Computed properties of InGaAl2SiO8 (Cm)

InGaAl2SiO8 was modelled from Ga2Al2SiO8 (C2/m; itself made from Ga4GeO8 by substitution) by replacing 50% of the Ga by In in an ordered pattern.

How was it computed?
PBE: plane-wave DFT (VASP), gave the structure
SevenNet-0: machine-learned potential, relaxed for itself

Computing times, on virtual CPUs of a shared server
Method | k-points | One run
PBE (VASP) | 8×8×8 | 2.9 min on 6 CPUs
SevenNet-0 | n/a | under 1 s on 1 CPU
One run is the wall time to compute the 13-atom cell from scratch, at fixed geometry with those k-points, plus any analysis of its bands, orbitals and charges, which differs between methods.

In PBE, the valence edge lies off the points of symmetry and was only roughly located, which at times puts the hole mass 10% or more off.

Where are the atoms?
The crystal is monoclinic (Cm). Its primitive cell in extended XYZ format, in Å:
13
Lattice="-2.961 0 0 1.4805 6.1942 0.0521 1.4805 0.5569 -7.6163" pbc="T T T"
O -1.481 2.78 -2.264
O 1.481 3.772 -5.29
O 0 5.155 -0.276
O 0 1.753 -7.133
O 0 5.47 -3.595
O 0 6.151 -5.93
O 0 0.548 -1.661
O 0 1.33 -4.099
Al -1.481 1.042 -2.791
Al 1.481 5.675 -4.885
Si 1.481 0.617 -7.588
In 0 4.105 -2.018
Ga 0 2.665 -5.472

Al has 6 O at 1.82 to 2.03 Å; In has 4 O at 2.00 to 2.09 Å; Ga has 4 O at 1.86 to 1.91 Å.

What does the calculation predict?
Property | PBE | SevenNet-0
Band gap (eV) | 2.21 | n/a
Formation energy (eV/atom) | −2.326 | −2.363
Volume per atom (Å³) | 10.75 | 10.76
Bulk modulus (GPa) | n/a | 155
Harmonic-mean electron mass (m_e) | 0.367 | n/a
Harmonic-mean hole mass (m_e) | 2.94 | n/a

In PBE the gap is nearly direct; the valence edge is mainly O p.

What is known of its stability?
At 0 K, SevenNet-0 finds no imaginary vibration in a supercell of 26 atoms. Its PBE energy of mixing from Ga2Al2SiO8 and In2Al2SiO8 in the C2/m structure is +16 meV/atom.